Relaxed structures: CdHg3ZnS5

In CdHg3ZnS5, every Cd atom was replaced by Mg, Sn or Pb. Each began in the structure of CdHg3ZnS5, and the atoms and the lattice relaxed within its symmetry.

CdHg3ZnS5 (R3m), relaxed in r2SCAN+rVV10 (our DFT code):
{"group": "R3m", "cell": {"a": 4.068, "c": 50.577}, "sites": [["Cd", "3a", 0, 0, 0.3971], ["Hg", "3a", 0, 0, 0.2016], ["Hg", "3a", 0, 0, 0.6041], ["Hg", "3a", 0, 0, 0.7994], ["S", "3a", 0, 0, 0.0459], ["S", "3a", 0, 0, 0.2515], ["S", "3a", 0, 0, 0.4469], ["S", "3a", 0, 0, 0.6542], ["S", "3a", 0, 0, 0.8492], ["Zn", "3a", 0, 0, 0.0001]]}

CdHg3ZnS5 (R3m), relaxed in MS1 (VASP):
{"group": "R3m", "cell": {"a": 4.113, "c": 50.785}, "sites": [["Cd", "3a", 0, 0, 0.6028], ["Hg", "3a", 0, 0, 0.2005], ["Hg", "3a", 0, 0, 0.3963], ["Hg", "3a", 0, 0, 0.7985], ["S", "3a", 0, 0, 0.1504], ["S", "3a", 0, 0, 0.3461], ["S", "3a", 0, 0, 0.5526], ["S", "3a", 0, 0, 0.7484], ["S", "3a", 0, 0, 0.9541], ["Zn", "3a", 0, 0, 0.0003]]}

CdHg3ZnS5 (R3m), relaxed in HSE12s+SOC (our DFT code):
{"group": "R3m", "cell": {"a": 4.094, "c": 50.431}, "sites": [["Cd", "3a", 0, 0, 0.3975], ["Hg", "3a", 0, 0, 0.2012], ["Hg", "3a", 0, 0, 0.6032], ["Hg", "3a", 0, 0, 0.7994], ["S", "3a", 0, 0, 0.0465], ["S", "3a", 0, 0, 0.2514], ["S", "3a", 0, 0, 0.4478], ["S", "3a", 0, 0, 0.6536], ["S", "3a", 0, 0, 0.8496], ["Zn", "3a", 0, 0, 0]]}

MgHg3ZnS5 (R3m), relaxed in PBEsol (our DFT code):
{"group": "R3m", "cell": {"a": 4.043, "c": 49.857}, "sites": [["Hg", "3a", 0, 0, 0.2019], ["Hg", "3a", 0, 0, 0.3957], ["Hg", "3a", 0, 0, 0.799], ["Mg", "3a", 0, 0, 0.6033], ["S", "3a", 0, 0, 0.1515], ["S", "3a", 0, 0, 0.345], ["S", "3a", 0, 0, 0.5544], ["S", "3a", 0, 0, 0.7485], ["S", "3a", 0, 0, 0.952], ["Zn", "3a", 0, 0, 0.9986]]}

MgHg3ZnS5 (R3m), relaxed in HSE06 (our DFT code):
{"group": "R3m", "cell": {"a": 4.077, "c": 50.181}, "sites": [["Hg", "3a", 0, 0, 0.2008], ["Hg", "3a", 0, 0, 0.604], ["Hg", "3a", 0, 0, 0.7979], ["Mg", "3a", 0, 0, 0.3968], ["S", "3a", 0, 0, 0.0485], ["S", "3a", 0, 0, 0.2515], ["S", "3a", 0, 0, 0.4455], ["S", "3a", 0, 0, 0.6548], ["S", "3a", 0, 0, 0.8485], ["Zn", "3a", 0, 0, 0.0017]]}

MgHg3ZnS5 (R3m), relaxed in HSE12s+SOC (our DFT code):
{"group": "R3m", "cell": {"a": 4.066, "c": 49.97}, "sites": [["Hg", "3a", 0, 0, 0.202], ["Hg", "3a", 0, 0, 0.3962], ["Hg", "3a", 0, 0, 0.7993], ["Mg", "3a", 0, 0, 0.603], ["S", "3a", 0, 0, 0.1514], ["S", "3a", 0, 0, 0.3454], ["S", "3a", 0, 0, 0.5541], ["S", "3a", 0, 0, 0.7486], ["S", "3a", 0, 0, 0.9515], ["Zn", "3a", 0, 0, 0.9985]]}

SnHg3ZnS5 (R3m), unstable to distortion according to a learned potential, relaxed in PBEsol (our DFT code):
{"group": "R3m", "cell": {"a": 4.063, "c": 53.017}, "sites": [["Hg", "3a", 0, 0, 0.1953], ["Hg", "3a", 0, 0, 0.3982], ["Hg", "3a", 0, 0, 0.797], ["S", "3a", 0, 0, 0.1472], ["S", "3a", 0, 0, 0.3496], ["S", "3a", 0, 0, 0.546], ["S", "3a", 0, 0, 0.7487], ["S", "3a", 0, 0, 0.961], ["Sn", "3a", 0, 0, 0.6016], ["Zn", "3a", 0, 0, 0.0055]]}

SnHg3ZnS5 (R3m), unstable to distortion according to a learned potential, relaxed in HSE06 (our DFT code):
{"group": "R3m", "cell": {"a": 4.106, "c": 53.548}, "sites": [["Hg", "3a", 0, 0, 0.1952], ["Hg", "3a", 0, 0, 0.3989], ["Hg", "3a", 0, 0, 0.7973], ["S", "3a", 0, 0, 0.1466], ["S", "3a", 0, 0, 0.3499], ["S", "3a", 0, 0, 0.5452], ["S", "3a", 0, 0, 0.7485], ["S", "3a", 0, 0, 0.9607], ["Sn", "3a", 0, 0, 0.602], ["Zn", "3a", 0, 0, 0.0058]]}

SnHg3ZnS5 (R3m), unstable to distortion according to a learned potential, relaxed in HSE12s+SOC (our DFT code):
{"group": "R3m", "cell": {"a": 4.093, "c": 53.394}, "sites": [["Hg", "3a", 0, 0, 0.195], ["Hg", "3a", 0, 0, 0.3991], ["Hg", "3a", 0, 0, 0.7973], ["S", "3a", 0, 0, 0.1464], ["S", "3a", 0, 0, 0.3502], ["S", "3a", 0, 0, 0.5447], ["S", "3a", 0, 0, 0.7485], ["S", "3a", 0, 0, 0.9607], ["Sn", "3a", 0, 0, 0.602], ["Zn", "3a", 0, 0, 0.006]]}

PbHg3ZnS5 (R3m), unstable to distortion according to a learned potential, relaxed in PBEsol (our DFT code):
{"group": "R3m", "cell": {"a": 4.085, "c": 53.037}, "sites": [["Hg", "3a", 0, 0, 0.2031], ["Hg", "3a", 0, 0, 0.6015], ["Hg", "3a", 0, 0, 0.8051], ["Pb", "3a", 0, 0, 0.3984], ["S", "3a", 0, 0, 0.0384], ["S", "3a", 0, 0, 0.2514], ["S", "3a", 0, 0, 0.4547], ["S", "3a", 0, 0, 0.6501], ["S", "3a", 0, 0, 0.8532], ["Zn", "3a", 0, 0, 0.994]]}

PbHg3ZnS5 (R3m), unstable to distortion according to a learned potential, relaxed in r2SCAN+rVV10 (our DFT code):
{"group": "R3m", "cell": {"a": 4.086, "c": 53.425}, "sites": [["Hg", "3a", 0, 0, 0.1947], ["Hg", "3a", 0, 0, 0.3983], ["Hg", "3a", 0, 0, 0.7967], ["Pb", "3a", 0, 0, 0.6017], ["S", "3a", 0, 0, 0.1467], ["S", "3a", 0, 0, 0.3499], ["S", "3a", 0, 0, 0.5455], ["S", "3a", 0, 0, 0.7486], ["S", "3a", 0, 0, 0.9619], ["Zn", "3a", 0, 0, 0.006]]}

PbHg3ZnS5 (R3m), unstable to distortion according to a learned potential, relaxed in MS1 (VASP):
{"group": "R3m", "cell": {"a": 4.137, "c": 53.568}, "sites": [["Hg", "3a", 0, 0, 0.1951], ["Hg", "3a", 0, 0, 0.3988], ["Hg", "3a", 0, 0, 0.7972], ["Pb", "3a", 0, 0, 0.6017], ["S", "3a", 0, 0, 0.1466], ["S", "3a", 0, 0, 0.3499], ["S", "3a", 0, 0, 0.5449], ["S", "3a", 0, 0, 0.7485], ["S", "3a", 0, 0, 0.9613], ["Zn", "3a", 0, 0, 0.0059]]}

PbHg3ZnS5 (R3m), unstable to distortion according to a learned potential, relaxed in HSE06 (our DFT code):
{"group": "R3m", "cell": {"a": 4.128, "c": 53.503}, "sites": [["Hg", "3a", 0, 0, 0.2028], ["Hg", "3a", 0, 0, 0.601], ["Hg", "3a", 0, 0, 0.8051], ["Pb", "3a", 0, 0, 0.3982], ["S", "3a", 0, 0, 0.0387], ["S", "3a", 0, 0, 0.2515], ["S", "3a", 0, 0, 0.4552], ["S", "3a", 0, 0, 0.6498], ["S", "3a", 0, 0, 0.8536], ["Zn", "3a", 0, 0, 0.994]]}

PbHg3ZnS5 (R3m), unstable to distortion according to a learned potential, relaxed in HSE12s+SOC (our DFT code):
{"group": "R3m", "cell": {"a": 4.112, "c": 53.362}, "sites": [["Hg", "3a", 0, 0, 0.1947], ["Hg", "3a", 0, 0, 0.3993], ["Hg", "3a", 0, 0, 0.7973], ["Pb", "3a", 0, 0, 0.6018], ["S", "3a", 0, 0, 0.1462], ["S", "3a", 0, 0, 0.3504], ["S", "3a", 0, 0, 0.5443], ["S", "3a", 0, 0, 0.7485], ["S", "3a", 0, 0, 0.9613], ["Zn", "3a", 0, 0, 0.0063]]}

PbHg3ZnS5 (R3m), held on the lattice of CdHg3ZnS5, relaxed in r2SCAN (our DFT code):
{"group": "R3m", "cell": {"a": 4.094, "c": 50.742}, "sites": [["Hg", "3a", 0, 0, 0.1956], ["Hg", "3a", 0, 0, 0.3991], ["Hg", "3a", 0, 0, 0.7978], ["Pb", "3a", 0, 0, 0.6014], ["S", "3a", 0, 0, 0.1461], ["S", "3a", 0, 0, 0.3491], ["S", "3a", 0, 0, 0.5445], ["S", "3a", 0, 0, 0.748], ["S", "3a", 0, 0, 0.9614], ["Zn", "3a", 0, 0, 0.0069]]}

PbHg3ZnS5 (R3m), held on the lattice of CdHg3ZnS5, relaxed in PBEsol (our DFT code):
{"group": "R3m", "cell": {"a": 4.064, "c": 50.233}, "sites": [["Hg", "3a", 0, 0, 0.2022], ["Hg", "3a", 0, 0, 0.601], ["Hg", "3a", 0, 0, 0.8042], ["Pb", "3a", 0, 0, 0.3988], ["S", "3a", 0, 0, 0.0386], ["S", "3a", 0, 0, 0.252], ["S", "3a", 0, 0, 0.4555], ["S", "3a", 0, 0, 0.651], ["S", "3a", 0, 0, 0.8538], ["Zn", "3a", 0, 0, 0.9929]]}

PbHg3ZnS5 (R3m), held on the lattice of CdHg3ZnS5, relaxed in HSE06 (our DFT code):
{"group": "R3m", "cell": {"a": 4.106, "c": 50.623}, "sites": [["Hg", "3a", 0, 0, 0.202], ["Hg", "3a", 0, 0, 0.6005], ["Hg", "3a", 0, 0, 0.8043], ["Pb", "3a", 0, 0, 0.3986], ["S", "3a", 0, 0, 0.039], ["S", "3a", 0, 0, 0.252], ["S", "3a", 0, 0, 0.4558], ["S", "3a", 0, 0, 0.6506], ["S", "3a", 0, 0, 0.8541], ["Zn", "3a", 0, 0, 0.9931]]}

PbHg3ZnS5 (R3m), held on the lattice of CdHg3ZnS5, relaxed in HSE12s+SOC (our DFT code):
{"group": "R3m", "cell": {"a": 4.095, "c": 50.417}, "sites": [["Hg", "3a", 0, 0, 0.2019], ["Hg", "3a", 0, 0, 0.6002], ["Hg", "3a", 0, 0, 0.8043], ["Pb", "3a", 0, 0, 0.3987], ["S", "3a", 0, 0, 0.0391], ["S", "3a", 0, 0, 0.252], ["S", "3a", 0, 0, 0.4562], ["S", "3a", 0, 0, 0.6504], ["S", "3a", 0, 0, 0.8542], ["Zn", "3a", 0, 0, 0.9929]]}
